Crystal record: Pb3Si4Ge7 (R3m)

Pb3Si4Ge7 was built from Sn3Si4Ge7 (R3m; itself made from SiGe by substitution) by replacing Sn by Pb.

How was it computed?
Our DFT code relaxed the cell in r2SCAN, with our DFT code's soft PAW datasets, plane waves to 500 eV, Gaussian smearing of 0.1 eV. A copy was also relaxed with PBEsol (our DFT code).

Computing times, on virtual CPUs of a shared AMD EPYC server
Method | k-points | One run
r2SCAN (our DFT code) | 9×9×9 | 1.9 min on 4 CPUs
PBEsol (our DFT code) | 9×9×9 | 2.9 min on 2 CPUs
MS1 (VASP) | 9×9×9 | not given
r2SCAN+SOC (our DFT code) | 9×9×9 | 5.9 min on 8 CPUs
HSE06 (VASP) | 8×8×8 | not given
One run is the wall time to compute the 14-atom cell from scratch, at fixed geometry with those k-points, plus any analysis of its bands, orbitals and charges, which differs between methods. HSE06 (VASP) takes its exact exchange from every second k-point along each axis.

For the thermal conductivity, force constants were fitted to randomly displaced supercells, with k-meshes of their own, for the phonons' Boltzmann equation with three-phonon, four-phonon and isotope scattering. The crystal is perfect, ordered and at its 0 K volume, and conduction and scattering by electrons are left out. With r2SCAN or PBEsol, half of about 90 measured crystals came within a fifth and nine in ten within a factor of 2, not counting the softest and most anharmonic, for which no value is given. Where a gap was too narrow for Born charges, long-range dipole forces are left out, which in tests changed a value by up to about 10%. A random alloy can conduct several times less than an ordered one, and tens of times less if its masses differ widely. A learned potential lacks long-range dipole forces, and is typically 10 to 25% from DFT.

Where are the atoms?
The crystal is trigonal (R3m). Its primitive cell in POSCAR format:
Pb3Si4Ge7
1.0
4.1367 0 0
-2.0683 -3.5825 0
0 2.3883 -24.0736
Si Ge Pb
4 7 3
Direct
0.9964 0.9929 0.9893
0.1462 0.2923 0.4385
0.8565 0.7131 0.5696
0.2861 0.5721 0.8582
0.6731 0.3461 0.0192
0.3935 0.7869 0.1804
0.1131 0.2262 0.3393
0.823 0.6461 0.4691
0.5332 0.0664 0.5996
0.2531 0.5061 0.7592
0.9629 0.9259 0.8888
0.7111 0.4222 0.1333
0.4308 0.8616 0.2924
0.571 0.1421 0.7131

What does the calculation predict?
Method | Formation energy (eV/atom) | Volume per atom (Å³) | Mean lattice thermal conductivity at 300 K (W/(m K)) | Bulk modulus (GPa)
r2SCAN | 0.208 | 25.48 | 8.2 | n/a
PBEsol | 0.222 | 25.33 | n/a | 56

It has no band gap in r2SCAN. It has none in HSE06 either.

What is known of its stability?
At 0 K, r2SCAN finds no imaginary vibration at the zone centre, though PBEsol finds a vibration that is very soft or unstable. In r2SCAN it is unstable against its elements.